Relaxed structures: HfNi4S4

Biaxial strain was applied to HfNi4S4 in the (110) plane. Positive strain is tensile. Indices refer to the conventional cell of the ordered crystal (I-42m). The atoms and the rest of the lattice relaxed, so that the only stress is the imposed one.

HfNi4S4 (I-42m), relaxed in r2SCAN+rVV10:
{"group": "I-42m", "cell": {"a": 5.309, "c": 10.363}, "sites": [["Hf", "2a", 0, 0, 0], ["Ni", "4c", 0, 0.5, 0], ["Ni", "4e", 0, 0, 0.2551], ["S", "8i", 0.2382, 0.2382, 0.3694]]}

HfNi4S4 (I-42m), -0.5% biaxial strain in the (110) plane, relaxed in r2SCAN:
{"group": "Fmm2", "cell": {"a": 7.498, "b": 7.582, "c": 10.362}, "sites": [["Hf", "4a", 0, 0, 0.0019], ["Ni", "4a", 0, 0, 0.2556], ["Ni", "4a", 0, 0, 0.7446], ["Ni", "8b", 0.25, 0.25, 0.4992], ["S", "8c", 0, 0.2376, 0.63], ["S", "8d", 0.2392, 0, 0.3698]]}

HfNi4S4 (I-42m), -0.5% biaxial strain in the (110) plane, relaxed in PBEsol:
{"group": "Fmm2", "cell": {"a": 7.425, "b": 7.508, "c": 10.315}, "sites": [["Hf", "4a", 0, 0, 0.0017], ["Ni", "4a", 0, 0, 0.2541], ["Ni", "4a", 0, 0, 0.746], ["Ni", "8b", 0.25, 0.25, 0.4992], ["S", "8c", 0, 0.2366, 0.6306], ["S", "8d", 0.2378, 0, 0.3693]]}

HfNi4S4 (I-42m), -0.5% biaxial strain in the (110) plane, relaxed in r2SCAN+rVV10:
{"group": "Fmm2", "cell": {"a": 7.471, "b": 7.556, "c": 10.311}, "sites": [["Hf", "4a", 0, 0, 0.0019], ["Ni", "4a", 0, 0, 0.2556], ["Ni", "4a", 0, 0, 0.7445], ["Ni", "8b", 0.25, 0.25, 0.4991], ["S", "8c", 0, 0.2372, 0.6305], ["S", "8d", 0.2389, 0, 0.3694]]}

HfNi4S4 (I-42m), -0.5% biaxial strain in the (110) plane, relaxed in HSE06:
{"group": "Fmm2", "cell": {"a": 7.507, "b": 7.602, "c": 10.336}, "sites": [["Hf", "4a", 0, 0, 0.0022], ["Ni", "4a", 0, 0, 0.2585], ["Ni", "4a", 0, 0, 0.7419], ["Ni", "8b", 0.25, 0.25, 0.4991], ["S", "8c", 0, 0.2389, 0.6296], ["S", "8d", 0.241, 0, 0.3699]]}

HfNi4S4 (I-42m), +0.5% biaxial strain in the (110) plane, relaxed in r2SCAN:
{"group": "Fmm2", "cell": {"a": 7.49, "b": 7.574, "c": 10.467}, "sites": [["Hf", "4a", 0, 0, 0.9983], ["Ni", "4a", 0, 0, 0.2548], ["Ni", "4a", 0, 0, 0.7452], ["Ni", "8b", 0.25, 0.25, 0.0007], ["S", "8c", 0, 0.238, 0.3699], ["S", "8d", 0.2394, 0, 0.6303]]}

HfNi4S4 (I-42m), +0.5% biaxial strain in the (110) plane, relaxed in PBEsol:
{"group": "Fmm2", "cell": {"a": 7.418, "b": 7.5, "c": 10.418}, "sites": [["Hf", "4a", 0, 0, 0.9984], ["Ni", "4a", 0, 0, 0.2534], ["Ni", "4a", 0, 0, 0.7467], ["Ni", "8b", 0.25, 0.25, 0.0007], ["S", "8c", 0, 0.2369, 0.3692], ["S", "8d", 0.238, 0, 0.6308]]}

HfNi4S4 (I-42m), +0.5% biaxial strain in the (110) plane, relaxed in r2SCAN+rVV10:
{"group": "Fmm2", "cell": {"a": 7.462, "b": 7.546, "c": 10.415}, "sites": [["Hf", "4a", 0, 0, 0.9982], ["Ni", "4a", 0, 0, 0.2548], ["Ni", "4a", 0, 0, 0.7452], ["Ni", "8b", 0.25, 0.25, 0.0008], ["S", "8c", 0, 0.2376, 0.3694], ["S", "8d", 0.239, 0, 0.6307]]}

HfNi4S4 (I-42m), +0.5% biaxial strain in the (110) plane, relaxed in HSE06:
{"group": "Fmm2", "cell": {"a": 7.491, "b": 7.583, "c": 10.439}, "sites": [["Hf", "4a", 0, 0, 0.998], ["Ni", "4a", 0, 0, 0.2574], ["Ni", "4a", 0, 0, 0.7423], ["Ni", "8b", 0.25, 0.25, 0.0008], ["S", "8c", 0, 0.2394, 0.3701], ["S", "8d", 0.2413, 0, 0.6303]]}

HfNi4S4 (I-42m), +1% biaxial strain in the (110) plane, relaxed in r2SCAN:
{"group": "Fmm2", "cell": {"a": 7.447, "b": 7.611, "c": 10.519}, "sites": [["Hf", "4a", 0, 0, 0.0033], ["Ni", "4a", 0, 0, 0.2546], ["Ni", "4a", 0, 0, 0.7454], ["Ni", "8b", 0.25, 0.25, 0.4986], ["S", "8c", 0, 0.2376, 0.6301], ["S", "8d", 0.2402, 0, 0.3696]]}

HfNi4S4 (I-42m), +1% biaxial strain in the (110) plane, relaxed in PBEsol:
{"group": "Fmm2", "cell": {"a": 7.374, "b": 7.537, "c": 10.47}, "sites": [["Hf", "4a", 0, 0, 0.997], ["Ni", "4a", 0, 0, 0.2532], ["Ni", "4a", 0, 0, 0.747], ["Ni", "8b", 0.25, 0.25, 0.0014], ["S", "8c", 0, 0.2365, 0.3692], ["S", "8d", 0.2386, 0, 0.6308]]}

HfNi4S4 (I-42m), +1% biaxial strain in the (110) plane, relaxed in r2SCAN+rVV10:
{"group": "Fmm2", "cell": {"a": 7.417, "b": 7.584, "c": 10.467}, "sites": [["Hf", "4a", 0, 0, 0.0034], ["Ni", "4a", 0, 0, 0.2546], ["Ni", "4a", 0, 0, 0.7454], ["Ni", "8b", 0.25, 0.25, 0.4985], ["S", "8c", 0, 0.2371, 0.6306], ["S", "8d", 0.2398, 0, 0.3693]]}

HfNi4S4 (I-42m), +1% biaxial strain in the (110) plane, relaxed in HSE06:
{"group": "Fmm2", "cell": {"a": 7.439, "b": 7.62, "c": 10.491}, "sites": [["Hf", "4a", 0, 0, 0.9961], ["Ni", "4a", 0, 0, 0.2571], ["Ni", "4a", 0, 0, 0.7425], ["Ni", "8b", 0.25, 0.25, 0.0015], ["S", "8c", 0, 0.2387, 0.3703], ["S", "8d", 0.2423, 0, 0.6303]]}

HfNi4S4 (I-42m), +1% biaxial strain in the (110) plane, other dimensions held, relaxed in r2SCAN:
{"group": "Fmm2", "cell": {"a": 7.536, "b": 7.611, "c": 10.519}, "sites": [["Hf", "4a", 0, 0, 0.0015], ["Ni", "4a", 0, 0, 0.2554], ["Ni", "4a", 0, 0, 0.7447], ["Ni", "8b", 0.25, 0.25, 0.4994], ["S", "8c", 0, 0.2388, 0.6298], ["S", "8d", 0.2401, 0, 0.37]]}

HfNi4S4 (I-42m), +1% biaxial strain in the (110) plane, other dimensions held, relaxed in PBEsol:
{"group": "Fmm2", "cell": {"a": 7.462, "b": 7.537, "c": 10.47}, "sites": [["Hf", "4a", 0, 0, 0.9986], ["Ni", "4a", 0, 0, 0.254], ["Ni", "4a", 0, 0, 0.746], ["Ni", "8b", 0.25, 0.25, 0.0006], ["S", "8c", 0, 0.2377, 0.3695], ["S", "8d", 0.2387, 0, 0.6306]]}

HfNi4S4 (I-42m), +1% biaxial strain in the (110) plane, other dimensions held, relaxed in r2SCAN+rVV10:
{"group": "Fmm2", "cell": {"a": 7.509, "b": 7.584, "c": 10.467}, "sites": [["Hf", "4a", 0, 0, 0.0016], ["Ni", "4a", 0, 0, 0.2555], ["Ni", "4a", 0, 0, 0.7446], ["Ni", "8b", 0.25, 0.25, 0.4993], ["S", "8c", 0, 0.2384, 0.6303], ["S", "8d", 0.2397, 0, 0.3696]]}

HfNi4S4 (I-42m), +1% biaxial strain in the (110) plane, other dimensions held, relaxed in HSE06:
{"group": "Fmm2", "cell": {"a": 7.545, "b": 7.62, "c": 10.491}, "sites": [["Hf", "4a", 0, 0, 0.9984], ["Ni", "4a", 0, 0, 0.2582], ["Ni", "4a", 0, 0, 0.7414], ["Ni", "8b", 0.25, 0.25, 0.0006], ["S", "8c", 0, 0.2405, 0.3705], ["S", "8d", 0.2421, 0, 0.6299]]}
